Relaxed structures from a DFT study of interstitial Cl in SrTiO3 (Pm-3m)

They can include metastable forms and reference structures, such as a clean host or a free molecule. Learned potentials proposed many of the starting structures, and made any amorphous part.

A periodic cell (ClO36Sr12Ti12, net moment 1 μB), relaxed in HSE06:
61
Lattice="3.9067 7.8133 3.9067 3.9067 3.9067 -7.8133 -3.9067 7.8133 -3.9067" pbc="T T T"
O 0.07 9.804 -9.869
O 2.047 5.908 -7.791
O 1.774 9.715 -7.783
O -1.854 9.76 -7.819
Sr 0.03 11.755 -7.834
O 2.09 13.717 -7.824
Cl 3.95 10.185 -6.033
O 0.94 7.79 -5.896
O 2.842 7.857 -5.892
Ti 1.69 9.565 -5.889
Ti -1.942 9.779 -5.909
Ti 1.994 13.598 -5.888
O 2.049 15.688 -5.916
O 2.041 3.931 -5.828
O 3.994 5.731 -5.774
Ti 2.016 6.052 -5.85
O -1.89 7.841 -5.824
O 5.883 7.881 -5.833
O 1.83 11.801 -5.85
O 4.002 13.592 -5.847
O -0.075 10.018 -5.746
Sr 3.881 15.622 -4.189
O 1.983 9.69 -3.958
Sr 0.089 3.946 -3.931
O -1.774 5.865 -3.886
O 1.926 6.007 -3.923
O -1.999 9.829 -3.897
O 5.918 9.863 -3.945
Sr 0.101 11.731 -3.917
O 1.991 13.758 -3.905
Sr -3.832 7.896 -3.839
Sr 4.065 7.852 -3.789
Sr 4.032 11.834 -3.801
Sr -0.033 7.85 -3.706
O 3.958 5.982 -2.06
O 0.076 2.072 -2.016
O -1.903 3.929 -1.961
O 1.967 4.005 -2.031
Ti 2.045 5.907 -1.953
O 0.041 9.835 -2.018
Ti 2.025 9.84 -2.025
O 3.967 9.799 -1.978
Ti -1.967 9.86 -1.968
Ti 5.95 9.851 -2.014
O 1.99 11.712 -2.038
O 3.946 13.429 -1.971
Ti 2.154 13.727 -1.955
Ti -1.895 5.888 -1.945
O -1.868 7.823 -1.928
O 1.983 7.865 -1.898
O 0.054 5.923 -1.788
O 0.185 13.593 -1.825
Sr 0.123 3.925 -0.181
Sr 0.064 8.066 -0.218
Sr 4.012 7.887 -0.104
O 2.258 5.855 0.011
O 1.986 9.835 -0.018
Sr 0.104 11.724 0.011
Ti 2.34 5.894 1.936
O 2.301 7.867 1.932
Ti 2.032 9.759 1.911

A periodic cell (ClO36Sr12Ti12, charge -1), relaxed in HSE06:
61
Lattice="3.9067 7.8133 3.9067 3.9067 3.9067 -7.8133 -3.9067 7.8133 -3.9067" pbc="T T T"
Sr 0.056 11.815 -11.636
O 0.073 9.812 -9.858
Ti 1.913 13.759 -9.766
O 2.04 5.931 -7.782
O -1.875 9.741 -7.819
O 1.789 9.662 -7.783
Sr 0.05 11.732 -7.815
O 2.104 13.725 -7.826
Cl 3.931 10.235 -6
Ti 1.991 6.213 -5.854
O 0.772 7.762 -5.911
O 2.971 7.853 -5.892
Ti 1.716 9.352 -5.891
Ti -1.904 9.758 -5.9
Ti 2.014 13.607 -5.885
O 2.057 15.694 -5.932
O 2.036 3.905 -5.817
O 4.012 5.696 -5.761
O -1.98 7.843 -5.802
O -0.084 10.013 -5.77
O 1.824 11.847 -5.843
O 4.011 13.598 -5.849
Sr 3.874 15.627 -4.222
O 1.952 9.621 -3.966
O 5.931 9.875 -3.952
Sr 0.108 3.95 -3.931
O -1.793 5.86 -3.888
O 1.924 6.056 -3.923
O -1.99 9.833 -3.894
Sr 0.116 11.706 -3.945
O 2.002 13.79 -3.898
Sr 4.088 7.865 -3.794
Sr 4.062 11.864 -3.784
Sr -0.056 7.844 -3.691
O 1.982 4.02 -2.054
O 3.955 6.004 -2.058
O 1.983 11.705 -2.077
O 0.068 2.117 -2.003
O -1.915 3.937 -1.981
Ti 2.058 5.915 -1.972
O 0.053 9.829 -2.014
Ti 2.014 9.834 -2.041
O 3.961 9.797 -1.998
Ti 5.944 9.875 -2.007
Ti 2.15 13.729 -1.952
Ti -1.895 5.876 -1.931
O -1.857 7.814 -1.91
O 1.979 7.867 -1.862
O -1.918 11.786 -1.923
O 3.931 13.393 -1.945
O 0.052 5.92 -1.8
O 0.177 13.57 -1.842
Sr 0.157 3.943 -0.176
Sr 0.074 8.072 -0.211
Sr 4.018 7.891 -0.104
O 2.241 5.843 0.01
O 1.997 9.849 -0.022
Sr 0.105 11.728 0.001
Ti 2.33 5.88 1.93
O 2.319 7.877 1.923
Ti 2.065 9.769 1.904

A periodic cell (ClO36Sr12Ti12, charge +1), relaxed in DD-RSH-CAM:
61
Lattice="3.9067 7.8133 3.9067 3.9067 3.9067 -7.8133 -3.9067 7.8133 -3.9067" pbc="T T T"
Sr 0.016 11.78 -7.857
O 2.077 5.925 -7.782
O 1.725 9.747 -7.773
O -1.839 9.789 -7.826
O 2.098 13.721 -7.808
Cl 3.99 10.096 -6.095
O 3.964 17.604 -5.978
O 2.05 3.96 -5.852
Ti 2.026 5.845 -5.852
O -1.831 7.84 -5.854
O 1.2 7.779 -5.875
O 2.587 7.948 -5.893
Ti -1.963 9.794 -5.923
Ti 1.669 9.814 -5.889
O 1.833 11.758 -5.86
Ti 1.972 13.642 -5.896
O 2.038 15.673 -5.89
O 3.991 5.809 -5.761
O 4.001 13.599 -5.828
O -0.094 9.996 -5.709
Sr 3.895 15.612 -4.126
O 2.004 9.746 -3.954
Sr 0.057 3.937 -3.919
O -1.753 5.884 -3.877
O 1.929 5.964 -3.926
Sr -3.799 7.885 -3.858
O -2.021 9.809 -3.888
O 5.914 9.831 -3.931
Sr 0.073 11.756 -3.894
O 1.973 13.727 -3.92
Sr 4.024 7.829 -3.824
Sr 3.993 11.801 -3.849
Sr -0.026 7.854 -3.745
O 3.975 5.953 -2.079
O 0.079 2.044 -2.022
O -1.899 3.926 -1.952
O 1.953 3.998 -1.996
O 0.046 9.808 -2.032
Ti 2.031 9.834 -2.029
O 3.981 9.808 -1.967
Ti 5.953 9.78 -2.025
Ti -1.942 9.871 -1.985
O 1.994 11.707 -1.999
O 3.939 13.462 -2.014
Ti 2.146 13.723 -1.963
Ti -1.897 5.898 -1.944
Ti 2.016 5.904 -1.937
O -1.886 7.822 -1.93
O 2.002 7.857 -1.932
O -1.873 11.782 -1.939
O 0.056 5.926 -1.766
O 0.2 13.632 -1.796
Sr 0.083 3.885 -0.17
Sr 0.055 8.071 -0.222
Sr 3.991 7.902 -0.094
O 2.309 5.889 0.013
O 1.979 9.805 -0.008
Sr 0.127 11.713 0.001
Ti 2.366 5.917 1.945
Ti 2.012 9.757 1.922
O 2.283 7.856 1.969

A periodic cell (ClO36Sr12Ti12, net moment 1 μB), relaxed in DD-RSH-CAM:
61
Lattice="3.9067 7.8133 3.9067 3.9067 3.9067 -7.8133 -3.9067 7.8133 -3.9067" pbc="T T T"
O 0.069 9.803 -9.847
O 2.039 5.915 -7.788
O 1.784 9.706 -7.78
O -1.874 9.771 -7.819
Sr 0.032 11.759 -7.839
O 2.077 13.729 -7.825
Cl 3.94 10.185 -5.997
O 0.945 7.805 -5.891
O 2.83 7.843 -5.885
Ti 1.668 9.566 -5.89
Ti -1.944 9.778 -5.908
O 1.828 11.826 -5.862
Ti 1.998 13.606 -5.892
O 4.007 13.604 -5.857
O 2.047 15.696 -5.907
O 2.037 3.92 -5.84
O 4.001 5.729 -5.787
Ti 2.017 6.044 -5.847
O -1.884 7.843 -5.833
O -0.083 10.024 -5.778
Sr 3.884 15.617 -4.188
O 1.945 9.691 -3.959
Sr 0.093 3.949 -3.926
O -1.795 5.872 -3.884
O 1.942 5.995 -3.922
O -1.986 9.822 -3.895
O 5.957 9.848 -3.943
Sr 0.104 11.724 -3.932
O 2.012 13.751 -3.907
Sr -3.832 7.903 -3.833
Sr 4.066 7.851 -3.789
Sr 4.041 11.852 -3.792
Sr -0.036 7.837 -3.701
O 0.076 2.07 -1.996
O -1.904 3.929 -1.967
O 1.965 4.008 -2.017
O 3.957 5.984 -2.047
O 0.044 9.827 -2.01
Ti 2.023 9.833 -2.029
O 3.965 9.804 -2.002
Ti 5.951 9.844 -2.015
Ti -1.963 9.858 -1.967
O 1.997 11.704 -2.03
O 3.938 13.435 -1.957
Ti 2.144 13.725 -1.956
Ti -1.896 5.884 -1.943
Ti 2.043 5.906 -1.949
O -1.868 7.818 -1.925
O 1.984 7.861 -1.907
O -1.91 11.785 -1.936
O 0.186 13.599 -1.851
O 0.051 5.92 -1.803
Sr 0.117 3.928 -0.177
Sr 0.059 8.07 -0.225
Sr 4.014 7.891 -0.106
O 2.248 5.866 0.014
O 2.002 9.821 -0.016
Sr 0.111 11.717 0.006
Ti 2.349 5.894 1.935
O 2.296 7.864 1.939
Ti 2.037 9.76 1.91

A periodic cell (ClO36Sr12Ti12, charge -1), relaxed in DD-RSH-CAM:
61
Lattice="3.9067 7.8133 3.9067 3.9067 3.9067 -7.8133 -3.9067 7.8133 -3.9067" pbc="T T T"
Sr 0.055 11.82 -11.63
O 0.075 9.808 -9.834
Ti 1.925 13.758 -9.766
O 2.033 5.94 -7.779
O 1.798 9.646 -7.782
O -1.895 9.746 -7.817
Sr 0.051 11.737 -7.815
O 2.094 13.743 -7.83
Cl 3.92 10.239 -5.966
Ti 1.992 6.221 -5.852
O 0.777 7.76 -5.904
O 2.959 7.85 -5.887
Ti 1.7 9.336 -5.892
Ti -1.909 9.758 -5.897
O 1.822 11.88 -5.859
Ti 2.015 13.625 -5.89
O 4.013 13.612 -5.858
O 2.052 15.7 -5.922
O 2.034 3.887 -5.828
O 4.027 5.7 -5.773
O -1.971 7.846 -5.81
O -0.089 10.006 -5.801
Sr 3.873 15.623 -4.219
O 1.919 9.615 -3.966
O 5.966 9.855 -3.951
Sr 0.122 11.697 -3.967
Sr 0.116 3.954 -3.926
O -1.815 5.866 -3.887
O 1.938 6.05 -3.921
O -1.978 9.825 -3.892
O 2.02 13.785 -3.899
Sr 4.09 7.866 -3.802
Sr 4.079 11.886 -3.772
Sr -0.064 7.834 -3.685
O 1.983 11.695 -2.073
O 0.066 2.111 -1.986
O -1.912 3.934 -1.985
O 1.983 4.026 -2.042
Ti 2.057 5.917 -1.967
O 3.95 6.014 -2.047
O 0.059 9.822 -2.005
Ti 2.013 9.823 -2.044
O 3.959 9.799 -2.021
Ti 5.946 9.866 -2.009
Ti 2.138 13.726 -1.955
Ti -1.894 5.869 -1.931
O -1.859 7.807 -1.901
O 1.976 7.863 -1.871
O -1.902 11.785 -1.936
O 3.919 13.395 -1.927
O 0.177 13.576 -1.866
O 0.049 5.915 -1.816
Sr 0.156 3.948 -0.168
Sr 0.071 8.077 -0.217
Sr 4.014 7.89 -0.106
O 2.228 5.854 0.015
O 2.013 9.837 -0.019
Sr 0.114 11.723 -0.003
Ti 2.337 5.881 1.928
O 2.311 7.877 1.931
Ti 2.066 9.774 1.903
